Ta2NiAl2 (I4/mmm)

This crystal was derived from V2NiAl2 (I4/mmm) by replacing V by Ta.

How was it computed?
Our DFT code relaxed the cell in r2SCAN, with our DFT code's soft PAW datasets, plane waves to 500 eV, Gaussian smearing of 0.1 eV. A copy was also relaxed with the hybrid HSE06 (our DFT code) and PBEsol (our DFT code).

Computing times, on virtual CPUs of a shared AMD EPYC server
Method | k-points | One run
r2SCAN (our DFT code) | 11×11×11 | 48 s on 1 CPU
r2SCAN (GPAW) | 11×11×11 | not given
PBEsol (our DFT code) | 11×11×11 | 36 s on 1 CPU
r2SCAN (our DFT code, second run) | 11×11×11 | 2.8 min on 1 CPU
HSE06 (our DFT code) | 9×9×9 | 1.8 min on 6 CPUs
PBEsol+DMFT (w2dynamics) | 12×12×12 | not given
One run is the wall time to compute the 5-atom cell from scratch, at fixed geometry with those k-points, plus any analysis of its bands, orbitals and charges, which differs between methods. DMFT's k-points and times are for primitive cells, which can have fewer atoms, and one run covers its bands and all the iterations of its loop.

A machine-learned potential finds that this structure, once disturbed, distorts and gains at least 8 meV per atom. The properties listed below are for a state with no moment on Ni. HSE06 tends to make a metal's bands too wide and its moments too large, so a GGA is often nearer to measurement. The density of states is a broadened average over interpolated bands, and can be 20% or more from the value at the Fermi level itself.

Where are the atoms?
The crystal is tetragonal (I4/mmm). Its primitive cell in fractional coordinates:
a, b, c = 3.296, 3.296, 7.575 Å; α, β, γ = 102.56°, 77.44°, 90°
Al 0.408 0.592 0.1841
Al 0.592 0.408 0.8159
Ta 0.2026 0.7974 0.5949
Ta 0.7974 0.2026 0.4051
Ni 0 0 0

What is known of its stability?
At 0 K, r2SCAN finds no imaginary vibration at the zone centre, though the machine-learned potential PET-OMat-S finds it unstable, with imaginary vibration in a supercell of 80 atoms (down to 72i cm⁻¹).

What does the calculation predict?
Property | Method and value
Formation energy (eV/atom) | r2SCAN gives −0.169, HSE06 gives −0.204, PBEsol gives −0.158
Volume per atom (Å³) | r2SCAN gives 15.66, HSE06 gives 15.73, PBEsol gives 15.48
Bulk modulus (GPa) | HSE06 gives 155, PBEsol gives 157
Density of states at E_F (states/eV per atom) | r2SCAN gives 0.62, HSE06 gives 0.46, PBEsol gives 0.69

It has no band gap in r2SCAN, and the states at the Fermi level are mainly Ta d and Ni d. It has none in HSE06 either. RPA@r2SCAN in the program VASP has no result, as it didn't converge within the allowed steps. Dynamical mean-field theory (PBEsol+DMFT in w2dynamics; U = 8.5 eV and J = 0.93 eV on Ni d) describes the paramagnet at 600 K. Such results depend on U and J. The paramagnet is a Fermi liquid. It has a mass enhancement of 1.1 and no large unscreened d moment.